Relaxed structures: WGeSi

Films of WGeSi were cut with (010) or (100) faces. Each has the bulk's composition, and bare surfaces. Indices refer to the conventional cell of the ordered crystal (Cmmm). On the tetragonal axes of the simpler crystal in which Si and Ge aren't told apart, (010) is of the type {001} and (100) is of the type {110}. The in-plane lattice was held at the bulk's, and all atoms relaxed.

The (010) surface of WGeSi (Cmmm), 12.0 Å film, relaxed in PBEsol (GPAW):
18
Lattice="4.608 0 0 0 4.61 0 0 0 23.66" pbc="T T F"
Ge 0 0 6.212
Si 2.304 2.305 6.753
W 0 2.305 7.808
W 2.304 0 7.907
Ge 0 0 9.079
Si 2.304 2.305 9.178
Si 2.304 0 10.517
Ge 0 2.305 10.488
W 0 0 11.83
W 2.304 2.305 11.83
Si 2.304 0 13.143
Ge 0 2.305 13.172
Si 2.304 2.305 14.482
Ge 0 0 14.581
W 2.304 0 15.753
W 0 2.305 15.852
Si 2.304 2.305 16.907
Ge 0 0 17.448

The (100) surface of WGeSi (Cmmm), 9.2 Å film, relaxed in PBEsol (GPAW):
24
Lattice="4.608 0 0 0 8.0062 0 0 0 19.9128" pbc="T T F"
Ge 0 1.306 6.28
Ge 0 6.7 6.28
Si 2.304 2.761 6.544
Si 2.304 5.245 6.544
W 2.304 0 6.65
W 0 4.003 6.636
W 0 0 8.781
Si 2.304 1.312 8.782
Ge 0 2.652 8.78
Ge 0 5.355 8.78
Si 2.304 6.695 8.782
W 2.304 4.003 8.892
W 2.304 0 11.021
Ge 0 1.351 11.133
Si 2.304 2.692 11.13
W 0 4.003 11.131
Si 2.304 5.315 11.13
Ge 0 6.655 11.133
W 0 0 13.277
W 2.304 4.003 13.263
Si 2.304 1.242 13.369
Si 2.304 6.764 13.369
Ge 0 2.697 13.632
Ge 0 5.309 13.632
